Relaxed structures: SnC

One point defect at a time was put into SnC: Sn-on-C antisite (site 1 of 3); Li interstitial. The perfect cell has 48 atoms. Its lattice was held, and the atoms relaxed.

SnC (P63mc), relaxed in r2SCAN+rVV10:
{"group": "P6_3mc", "cell": {"a": 3.559, "c": 17.451}, "sites": [["C", "2a", 0, 0, 0.1255], ["C", "2b", "1/3", "2/3", 0.292], ["C", "2b", "1/3", "2/3", 0.9585], ["Sn", "2a", 0, 0, 0.0003], ["Sn", "2b", "1/3", "2/3", 0.167], ["Sn", "2b", "1/3", "2/3", 0.8336]]}

A neutral Sn-on-C antisite (site 1 of 3) in SnC (P63mc), 48-atom cell, relaxed in r2SCAN:
{"group": "P3m1", "cell": {"a": 7.136, "c": 17.493}, "sites": [["C", "1a", 0, 0, 0.3739], ["C", "1b", "1/3", "2/3", 0.2164], ["C", "1b", "1/3", "2/3", 0.5328], ["C", "1c", "2/3", "1/3", 0.0399], ["C", "1c", "2/3", "1/3", 0.7077], ["C", "3d", 0.0008, 0.5004, 0.8739], ["C", "3d", 0.1707, 0.3413, 0.6995], ["C", "3d", 0.173, 0.3461, 0.0496], ["C", "3d", 0.3337, 0.1669, 0.54], ["C", "3d", 0.3347, 0.1673, 0.209], ["C", "3d", 0.5014, 0.0028, 0.3744], ["Sn", "1a", 0, 0, 0.0292], ["Sn", "1a", 0, 0, 0.4988], ["Sn", "1a", 0, 0, 0.8838], ["Sn", "1b", "1/3", "2/3", 0.3383], ["Sn", "1b", "1/3", "2/3", 0.6545], ["Sn", "1c", "2/3", "1/3", 0.1659], ["Sn", "1c", "2/3", "1/3", 0.8331], ["Sn", "3d", 0.0028, 0.5014, 0.0002], ["Sn", "3d", 0.1705, 0.3409, 0.1727], ["Sn", "3d", 0.1847, 0.3693, 0.8224], ["Sn", "3d", 0.3343, 0.1672, 0.3332], ["Sn", "3d", 0.3351, 0.1675, 0.664], ["Sn", "3d", 0.5017, 0.0034, 0.4977]]}

A neutral Sn-on-C antisite (site 1 of 3) in SnC (P63mc), 48-atom cell, relaxed in PBEsol:
{"group": "P3m1", "cell": {"a": 7.115, "c": 17.441}, "sites": [["C", "1a", 0, 0, 0.3738], ["C", "1b", "1/3", "2/3", 0.2168], ["C", "1b", "1/3", "2/3", 0.5325], ["C", "1c", "2/3", "1/3", 0.0396], ["C", "1c", "2/3", "1/3", 0.7077], ["C", "3d", 0.0007, 0.5004, 0.8738], ["C", "3d", 0.1706, 0.3411, 0.6995], ["C", "3d", 0.1734, 0.3468, 0.0496], ["C", "3d", 0.3336, 0.1668, 0.54], ["C", "3d", 0.3348, 0.1674, 0.2088], ["C", "3d", 0.5015, 0.0031, 0.3744], ["Sn", "1a", 0, 0, 0.0307], ["Sn", "1a", 0, 0, 0.4988], ["Sn", "1a", 0, 0, 0.885], ["Sn", "1b", "1/3", "2/3", 0.3387], ["Sn", "1b", "1/3", "2/3", 0.6544], ["Sn", "1c", "2/3", "1/3", 0.1656], ["Sn", "1c", "2/3", "1/3", 0.8331], ["Sn", "3d", 0.0027, 0.5014, 0.9999], ["Sn", "3d", 0.1706, 0.3413, 0.1728], ["Sn", "3d", 0.1845, 0.3689, 0.8223], ["Sn", "3d", 0.3343, 0.1672, 0.3331], ["Sn", "3d", 0.3351, 0.1676, 0.6641], ["Sn", "3d", 0.5018, 0.0036, 0.4977]]}

A neutral Sn-on-C antisite (site 1 of 3) in SnC (P63mc), 48-atom cell, relaxed in r2SCAN+rVV10:
{"group": "P3m1", "cell": {"a": 7.118, "c": 17.451}, "sites": [["C", "1a", 0, 0, 0.3739], ["C", "1b", "1/3", "2/3", 0.2166], ["C", "1b", "1/3", "2/3", 0.5326], ["C", "1c", "2/3", "1/3", 0.0398], ["C", "1c", "2/3", "1/3", 0.7078], ["C", "3d", 0.0008, 0.5004, 0.8739], ["C", "3d", 0.1707, 0.3413, 0.6995], ["C", "3d", 0.1732, 0.3464, 0.0496], ["C", "3d", 0.3337, 0.1668, 0.54], ["C", "3d", 0.3347, 0.1674, 0.2089], ["C", "3d", 0.5015, 0.003, 0.3744], ["Sn", "1a", 0, 0, 0.0297], ["Sn", "1a", 0, 0, 0.4988], ["Sn", "1a", 0, 0, 0.8841], ["Sn", "1b", "1/3", "2/3", 0.3385], ["Sn", "1b", "1/3", "2/3", 0.6544], ["Sn", "1c", "2/3", "1/3", 0.1658], ["Sn", "1c", "2/3", "1/3", 0.8332], ["Sn", "3d", 0.0028, 0.5014, 0.0001], ["Sn", "3d", 0.1705, 0.3411, 0.1728], ["Sn", "3d", 0.1846, 0.3692, 0.8224], ["Sn", "3d", 0.3344, 0.1672, 0.3331], ["Sn", "3d", 0.3351, 0.1675, 0.6641], ["Sn", "3d", 0.5018, 0.0035, 0.4977]]}

A neutral Li interstitial in SnC (P63mc), 48-atom cell, relaxed in r2SCAN:
{"group": "P3m1", "cell": {"a": 7.136, "c": 17.493}, "sites": [["C", "1a", 0, 0, 0.3751], ["C", "1a", 0, 0, 0.8767], ["C", "1b", "1/3", "2/3", 0.2111], ["C", "1b", "1/3", "2/3", 0.5452], ["C", "1c", "2/3", "1/3", 0.0449], ["C", "1c", "2/3", "1/3", 0.7095], ["C", "3d", 0.0026, 0.5013, 0.3791], ["C", "3d", 0.1666, 0.3331, 0.7106], ["C", "3d", 0.1672, 0.3344, 0.0418], ["C", "3d", 0.3281, 0.1641, 0.2115], ["C", "3d", 0.3323, 0.1662, 0.544], ["C", "3d", 0.5004, 0.0008, 0.8763], ["Li", "1a", 0, 0, 0.2521], ["Sn", "1a", 0, 0, 0.0013], ["Sn", "1a", 0, 0, 0.5021], ["Sn", "1b", "1/3", "2/3", 0.3359], ["Sn", "1b", "1/3", "2/3", 0.6702], ["Sn", "1c", "2/3", "1/3", 0.17], ["Sn", "1c", "2/3", "1/3", 0.8343], ["Sn", "3d", 0.0005, 0.5003, 0.5044], ["Sn", "3d", 0.1666, 0.3332, 0.8353], ["Sn", "3d", 0.1712, 0.3423, 0.1651], ["Sn", "3d", 0.3322, 0.1661, 0.6692], ["Sn", "3d", 0.3431, 0.1715, 0.3387], ["Sn", "3d", 0.501, 0.002, 0.0009]]}

A neutral Li interstitial in SnC (P63mc), 48-atom cell, relaxed in PBEsol:
{"group": "P3m1", "cell": {"a": 7.115, "c": 17.441}, "sites": [["C", "1a", 0, 0, 0.3752], ["C", "1a", 0, 0, 0.8768], ["C", "1b", "1/3", "2/3", 0.2112], ["C", "1b", "1/3", "2/3", 0.5453], ["C", "1c", "2/3", "1/3", 0.0449], ["C", "1c", "2/3", "1/3", 0.7095], ["C", "3d", 0.0028, 0.5014, 0.3791], ["C", "3d", 0.1665, 0.3331, 0.7106], ["C", "3d", 0.1672, 0.3344, 0.0418], ["C", "3d", 0.3283, 0.1641, 0.2115], ["C", "3d", 0.3323, 0.1661, 0.544], ["C", "3d", 0.5004, 0.0009, 0.8762], ["Li", "1a", 0, 0, 0.2521], ["Sn", "1a", 0, 0, 0.0013], ["Sn", "1a", 0, 0, 0.502], ["Sn", "1b", "1/3", "2/3", 0.3358], ["Sn", "1b", "1/3", "2/3", 0.6702], ["Sn", "1c", "2/3", "1/3", 0.17], ["Sn", "1c", "2/3", "1/3", 0.8343], ["Sn", "3d", 0.0005, 0.5002, 0.5044], ["Sn", "3d", 0.1666, 0.3332, 0.8353], ["Sn", "3d", 0.1712, 0.3423, 0.1652], ["Sn", "3d", 0.3322, 0.1661, 0.6692], ["Sn", "3d", 0.3431, 0.1715, 0.3386], ["Sn", "3d", 0.501, 0.0021, 0.0009]]}

A neutral Li interstitial in SnC (P63mc), 48-atom cell, relaxed in r2SCAN+rVV10:
{"group": "P3m1", "cell": {"a": 7.118, "c": 17.451}, "sites": [["C", "1a", 0, 0, 0.3752], ["C", "1a", 0, 0, 0.8767], ["C", "1b", "1/3", "2/3", 0.2111], ["C", "1b", "1/3", "2/3", 0.5453], ["C", "1c", "2/3", "1/3", 0.045], ["C", "1c", "2/3", "1/3", 0.7094], ["C", "3d", 0.0027, 0.5014, 0.3791], ["C", "3d", 0.1665, 0.3331, 0.7106], ["C", "3d", 0.1672, 0.3344, 0.0418], ["C", "3d", 0.3281, 0.1641, 0.2115], ["C", "3d", 0.3323, 0.1661, 0.544], ["C", "3d", 0.5004, 0.0009, 0.8762], ["Li", "1a", 0, 0, 0.2522], ["Sn", "1a", 0, 0, 0.0013], ["Sn", "1a", 0, 0, 0.5021], ["Sn", "1b", "1/3", "2/3", 0.3359], ["Sn", "1b", "1/3", "2/3", 0.6702], ["Sn", "1c", "2/3", "1/3", 0.17], ["Sn", "1c", "2/3", "1/3", 0.8343], ["Sn", "3d", 0.0005, 0.5003, 0.5044], ["Sn", "3d", 0.1666, 0.3332, 0.8353], ["Sn", "3d", 0.1712, 0.3423, 0.1651], ["Sn", "3d", 0.3322, 0.1661, 0.6692], ["Sn", "3d", 0.3431, 0.1715, 0.3387], ["Sn", "3d", 0.501, 0.0021, 0.0009]]}
